Relaxed structures: Mo3ReS6Se2

A uniaxial stress strained Mo3ReS6Se2 along [1-100]. Positive strain is tensile. Indices refer to the conventional cell of the ordered crystal (P-6m2). The atoms and the rest of the lattice relaxed, so that the only stress is the imposed one.

Mo3ReS6Se2 (P-6m2), +0.5% uniaxial strain along [1-100], spin-polarized, relaxed in PBE+D3(BJ):
{"group": "Amm2", "cell": {"a": 24.285, "b": 3.187, "c": 5.556}, "sites": [["Mo", "2b", 0.5, 0, 0.0001], ["Mo", "4c", 0.2532, 0, 0.6666], ["Re", "2a", 0, 0, 0.9999], ["S", "4c", 0.0624, 0, 0.6674], ["S", "4c", 0.3165, 0, 0.9995], ["S", "4c", 0.4362, 0, 0.6671], ["Se", "4c", 0.1825, 0, 0.9995]]}

Mo3ReS6Se2 (P-6m2), +1% uniaxial strain along [1-100], spin-polarized, relaxed in PBE+D3(BJ):
{"group": "Amm2", "cell": {"a": 24.268, "b": 3.184, "c": 5.583}, "sites": [["Mo", "2b", 0.5, 0, 0.0002], ["Mo", "4c", 0.2531, 0, 0.6665], ["Re", "2a", 0, 0, 0.9998], ["S", "4c", 0.0623, 0, 0.668], ["S", "4c", 0.3164, 0, 0.999], ["S", "4c", 0.4362, 0, 0.6675], ["Se", "4c", 0.1826, 0, 0.999]]}

Mo3ReS6Se2 (P-6m2), +1.5% uniaxial strain along [1-100], spin-polarized, relaxed in PBE+D3(BJ):
{"group": "Amm2", "cell": {"a": 24.25, "b": 3.18, "c": 5.611}, "sites": [["Mo", "2b", 0.5, 0, 0.0003], ["Mo", "4c", 0.2531, 0, 0.6663], ["Re", "2a", 0, 0, 0.9997], ["S", "4c", 0.0621, 0, 0.6687], ["S", "4c", 0.3163, 0, 0.9984], ["S", "4c", 0.4363, 0, 0.668], ["Se", "4c", 0.1826, 0, 0.9985]]}

Mo3ReS6Se2 (P-6m2), +1.5% uniaxial strain along [1-100], other dimensions held, spin-polarized, relaxed in PBE+D3(BJ):
{"group": "Amm2", "cell": {"a": 24.303, "b": 3.192, "c": 5.611}, "sites": [["Mo", "2b", 0.5, 0, 0.0002], ["Mo", "4c", 0.2531, 0, 0.6664], ["Re", "2a", 0, 0, 0.9997], ["S", "4c", 0.0618, 0, 0.6683], ["S", "4c", 0.3161, 0, 0.9988], ["S", "4c", 0.4365, 0, 0.6677], ["Se", "4c", 0.1828, 0, 0.9989]]}
